Computed properties of HfNb3N4 (P-6m2)

HfNb3N4 was modelled from HfZr3N4 (P3m1; itself made from ZrN by substitution) by replacing Zr by Nb.

Structure relaxed by PBEsol in the program VASP. Relaxed separately: the machine-learned potential MACE-MPA-0.

Computing times, on virtual CPUs of a shared server
Method | k-points | One run
PBEsol (VASP) | 14×14×4 | 3.1 min on 1 CPU
SCAN (VASP) | 14×14×4 | 4.5 min on 2 CPUs
MACE-MPA-0 | n/a | under 1 s on 1 CPU
One run is the wall time to compute the 8-atom cell from scratch, at fixed geometry with those k-points, plus any analysis of its bands, orbitals and charges, which differs between methods.

The density of states is a broadened average over interpolated bands, and can be 20% or more from the value at the Fermi level itself.

The crystal is hexagonal (P-6m2). Its primitive cell in POSCAR format:
HfNb3N4
1.0
1.4939 -2.5876 0
1.4939 2.5876 0
0 0 10.997
N Nb Hf
4 3 1
Direct
0.3333 0.6667 0.9995
0.3333 0.6667 0.2462
0.3333 0.6667 0.5038
0.3333 0.6667 0.7505
0.6667 0.3333 0.125
0 0 0.875
0.6667 0.3333 0.625
0 0 0.375

Method | Formation energy (eV/atom) | Volume per atom (Å³) | Bulk modulus (GPa) | Density of states at E_F (states/eV per atom)
PBEsol | −1.497 | 10.63 | n/a | 0.19
MACE-MPA-0 | −1.277 | 11.00 | 339 | n/a

It has no band gap in PBEsol, and the states at the Fermi level are mainly Nb d and Hf d.

At 0 K, MACE-MPA-0 finds no imaginary vibration in a supercell of 32 atoms.